Tetragonal Mg2Rh2P from first principles

Mg2Rh2P was built from Mg2Ru2P (P4/mbm) by replacing Ru by Rh.

Structure relaxed by r2SCAN in our DFT code. Relaxed separately: the hybrid HSE06 (our DFT code), PBEsol (our DFT code) and the machine-learned potential PET-OMat-S.

Computing times, on virtual CPUs of a shared AMD EPYC server
Method | k-points | One run
r2SCAN (our DFT code) | 5×5×7 | 32 s on 1 CPU
r2SCAN (VASP) | 5×5×7 | not given
PBEsol (our DFT code) | 5×5×7 | 19 s on 1 CPU
r2SCAN+SOC (our DFT code) | 5×5×7 | 49 s on 1 CPU
TM (VASP) | 5×5×7 | not given
HSE06 (our DFT code) | 5×5×7 | 39 s on 4 CPUs
HSEsol (our DFT code) | 5×5×7 | 42 s on 4 CPUs
PET-OMat-S | n/a | under 1 s on 1 CPU
PBEsol+DMFT (w2dynamics) | 8×6×6 | not given
One run is the wall time to compute the 10-atom cell from scratch, at fixed geometry with those k-points, plus any analysis of its bands, orbitals and charges, which differs between methods. DMFT's k-points and times are for primitive cells, which can have fewer atoms, and one run covers its bands and all the iterations of its loop.

A machine-learned potential finds that this structure, once disturbed, distorts and gains at least 29 meV per atom. The formation energy's elemental references include orthorhombic P. HSE06 tends to make a metal's bands too wide and its moments too large, so a GGA is often nearer to measurement. The density of states is a broadened average over interpolated bands, and can be 20% or more from the value at the Fermi level itself.

{"space_group": "P4/mbm (No. 127)", "abc_angstrom": [6.053, 6.053, 4.291], "angles": [90, 90, 90], "sites": [["Mg", "4g", 0.3375, 0.1625, 0], ["P", "2b", 0, 0, 0.5], ["Rh", "4h", 0.1587, 0.3413, 0.5]]}

At 0 K, PBEsol finds it unstable against strain.

Property | Method and value
Formation energy (eV/atom) | r2SCAN gives −0.662, HSE06 gives −0.785, PBEsol gives −0.619, PET-OMat-S gives −0.593
Volume per atom (Å³) | r2SCAN gives 15.72, HSE06 gives 15.59, PBEsol gives 15.58, PET-OMat-S gives 16.17
Density of states at E_F (states/eV per atom) | r2SCAN gives 0.43, HSE06 gives 0.34, PBEsol gives 0.45
Highest phonon at Γ (cm⁻¹) | PBEsol gives 410, PET-OMat-S gives 378

It has no band gap in r2SCAN. It has none in HSE06 or HSEsol either. Dynamical mean-field theory (PBEsol+DMFT in w2dynamics; U = 4.5 eV and J = 0.67 eV on Rh d; a static U of 2 eV on P p) describes the paramagnet at 600 K. Such results depend on U and J, and some true Mott insulators stay metals. The paramagnet is a Fermi liquid. It has a mass enhancement of 1.1 and no large unscreened d moment.